Relaxed structures: BiSbSTe2

Sheets with different numbers of (0001) layers were taken from layered BiSbSTe2, stacked as in the bulk. Each sheet stands free in vacuum, and its atoms and in-plane lattice relaxed.

A sheet of BiSbSTe2 (R3m), 2 layers, relaxed in PBE+D3(BJ) (VASP):
10
Lattice="4.1818 0 0 -2.0909 3.6215 0 0 0 29.6279" pbc="T T F"
Te 0 2.414 6.461
Bi 2.091 1.207 8.282
S 0 0 10.031
Sb 0 2.414 11.656
Te 2.091 1.207 13.403
Te 0 0 16.222
Bi 0 2.414 18.053
S 2.091 1.207 19.797
Sb 0 0 21.429
Te 0 2.414 23.169

A sheet of BiSbSTe2 (R3m), 3 layers, relaxed in PBE+D3(BJ) (VASP):
15
Lattice="4.1858 0 0 -2.0929 3.625 0 0 0 39.3404" pbc="T T F"
Te 0 2.417 6.462
Bi 2.093 1.208 8.281
S 0 0 10.028
Sb 0 2.417 11.649
Te 2.093 1.208 13.395
Te 0 0 16.203
Bi 0 2.417 18.03
S 2.093 1.208 19.77
Sb 0 0 21.392
Te 0 2.417 23.135
Te 2.093 1.208 25.944
Bi 0 0 27.773
S 0 2.417 29.513
Sb 2.093 1.208 31.144
Te 0 0 32.881
